Computed properties of Cu2TlInSe2S2 (P-4)

Cu2TlInSe2S2 was modelled from Cu2TlInSe4 (I-4; itself made from CuInSe2 by substitution) by making a 2 + 2 superlattice of Se and S (001) planes.

Method
GPAW relaxed the cell in PBE, with GPAW's PBE PAW data sets, plane waves to 550 eV, Gaussian smearing of 0.02 eV. A copy was also relaxed with the machine-learned potential PET-OMat-S.

Computing times, on virtual CPUs of a shared server
Method | k-points | One run
PBE (GPAW) | 4×4×2 | 3.9 min on 2 CPUs
PET-OMat-S | n/a | under 1 s on 1 CPU
One run is the wall time to compute the 16-atom cell from scratch, at fixed geometry with those k-points, plus any analysis of its bands, orbitals and charges, which differs between methods.

The formation energy's elemental references include the S8 molecule.

Properties
Property | Method and value
Formation energy (eV/atom) | PBE gives −0.355, PET-OMat-S gives −0.346
Volume per atom (Å³) | PBE gives 24.20, PET-OMat-S gives 24.09
Bulk modulus (GPa) | PET-OMat-S gives 53

It has no band gap in PBE. mBJ in the program VASP has no result, as it failed a test of convergence.

Stability
At 0 K, PET-OMat-S finds no imaginary vibration in a supercell of 64 atoms.

Structure
The crystal is tetragonal (P-4). Its primitive cell in POSCAR format:
Cu2TlInSe2S2
1.0
0 -5.7659 0
-5.7659 0 0
0 0 -11.6451
Cu S Se In Tl
4 4 4 2 2
Direct
0 0 0
0.5 0.5 0.5
0.5 0 0.726
0 0.5 0.274
0.2817 0.2459 0.6146
0.7183 0.7541 0.6146
0.2459 0.7183 0.3854
0.7541 0.2817 0.3854
0.7941 0.738 0.1288
0.2059 0.262 0.1288
0.738 0.2059 0.8712
0.262 0.7941 0.8712
0.5 0.5 0
0 0 0.5
0 0.5 0.7431
0.5 0 0.2569

Tl has 2 S at 2.65 and 2 Se at 2.72 Å.